Relaxed structures: Fe

Biaxial strain was applied to pure Fe in the (001) plane. Positive strain is tensile. The atoms and the rest of the lattice relaxed, so that the only stress is the imposed one.

Fe (I4/mmm), -1% biaxial strain in the (001) plane, spin-polarized, relaxed in PBE (VASP):
{"group": "I4/mmm", "cell": {"a": 2.395, "c": 3.71}, "sites": [["Fe", "2a", 0, 0, 0]]}

Fe (I4/mmm), +1% biaxial strain in the (001) plane, spin-polarized, relaxed in PBE (VASP):
{"group": "I4/mmm", "cell": {"a": 2.443, "c": 3.651}, "sites": [["Fe", "2a", 0, 0, 0]]}

Fe (I4/mmm), +2% biaxial strain in the (001) plane, spin-polarized, relaxed in PBE (VASP):
{"group": "I4/mmm", "cell": {"a": 2.467, "c": 3.623}, "sites": [["Fe", "2a", 0, 0, 0]]}

Fe (I4/mmm), +2% biaxial strain in the (001) plane, other dimensions held, spin-polarized, relaxed in PBE (VASP):
{"group": "I4/mmm", "cell": {"a": 2.467, "c": 3.68}, "sites": [["Fe", "2a", 0, 0, 0]]}
